Relaxed structures: SnGe2Si3N8

The amount of In in SnGe2Si3N8 was varied, by putting it in place of one Ge atom in cells of 56 and 28 atoms. In each cell the atoms and the lattice relaxed.

In substituting for Ge in SnGe2Si3N8 (C2/m), 12.5% In, spin-polarized, relaxed in PBEsol:
{"group": "P-1", "cell": {"a": 8.166, "b": 8.178, "c": 10.001, "alpha": 113.93, "beta": 113.62, "gamma": 90.6}, "sites": [["Ge", "1b", 0, 0, 0.5], ["Ge", "1c", 0, 0.5, 0], ["Ge", "1d", 0.5, 0, 0], ["Ge", "2i", 0.2489, 0.2478, 0.5], ["Ge", "2i", 0.2493, 0.751, 0.0008], ["In", "1h", 0.5, 0.5, 0.5], ["N", "2i", 0.0065, 0.754, 0.0104], ["N", "2i", 0.0097, 0.243, 0.5052], ["N", "2i", 0.1109, 0.1299, 0.7472], ["N", "2i", 0.1157, 0.6352, 0.2468], ["N", "2i", 0.1333, 0.1141, 0.2525], ["N", "2i", 0.1413, 0.6218, 0.7573], ["N", "2i", 0.2377, 0.503, 0.5115], ["N", "2i", 0.2399, 0.5045, 0.9939], ["N", "2i", 0.2411, 0.9966, 0.4913], ["N", "2i", 0.2586, 0.9933, 0.003], ["N", "2i", 0.3578, 0.8776, 0.2433], ["N", "2i", 0.3665, 0.3861, 0.7463], ["N", "2i", 0.3843, 0.8651, 0.7537], ["N", "2i", 0.3845, 0.362, 0.2353], ["N", "2i", 0.4887, 0.2358, 0.4973], ["N", "2i", 0.493, 0.7477, 0.9935], ["Si", "2i", 0.0538, 0.5655, 0.3737], ["Si", "2i", 0.1237, 0.8741, 0.2491], ["Si", "2i", 0.1914, 0.1816, 0.1224], ["Si", "2i", 0.3071, 0.316, 0.8736], ["Si", "2i", 0.3752, 0.6262, 0.7542], ["Si", "2i", 0.4436, 0.939, 0.6276], ["Sn", "2i", 0.1249, 0.8742, 0.7492], ["Sn", "2i", 0.3736, 0.6242, 0.2483]]}
